Relaxed structures: GaAlNAs

In GaAlNAs, every As atom was replaced by P or Sb. Each began in the structure of GaAlNAs, and the atoms and the lattice relaxed within its symmetry.

GaAlNP (P3m1), relaxed in PBE (Quantum ESPRESSO):
{"group": "P3m1", "cell": {"a": 3.527, "c": 11.659}, "sites": [["Al", "1a", 0, 0, 0.0019], ["Al", "1a", 0, 0, 0.5008], ["Ga", "1b", "1/3", "2/3", 0.2126], ["Ga", "1b", "1/3", "2/3", 0.7898], ["N", "1a", 0, 0, 0.1642], ["N", "1b", "1/3", "2/3", 0.9602], ["P", "1a", 0, 0, 0.7039], ["P", "1b", "1/3", "2/3", 0.4166]]}

GaAlNSb (P3m1), unstable to distortion according to a learned potential, relaxed in PBE (Quantum ESPRESSO):
{"group": "P3m1", "cell": {"a": 3.157, "c": 16.769}, "sites": [["Al", "1a", 0, 0, 0.0247], ["Al", "1a", 0, 0, 0.5155], ["Ga", "1b", "1/3", "2/3", 0.18], ["Ga", "1b", "1/3", "2/3", 0.8684], ["N", "1a", 0, 0, 0.1393], ["N", "1b", "1/3", "2/3", 0.9914], ["Sb", "1a", 0, 0, 0.6854], ["Sb", "1b", "1/3", "2/3", 0.3454]]}

GaAlNP (P3m1), held on the lattice of GaAlNAs, relaxed in PBE (Quantum ESPRESSO):
{"group": "P3m1", "cell": {"a": 3.605, "c": 12.017}, "sites": [["Al", "1a", 0, 0, 0.0027], ["Al", "1a", 0, 0, 0.5006], ["Ga", "1b", "1/3", "2/3", 0.2129], ["Ga", "1b", "1/3", "2/3", 0.7898], ["N", "1a", 0, 0, 0.1627], ["N", "1b", "1/3", "2/3", 0.9584], ["P", "1a", 0, 0, 0.7048], ["P", "1b", "1/3", "2/3", 0.4182]]}
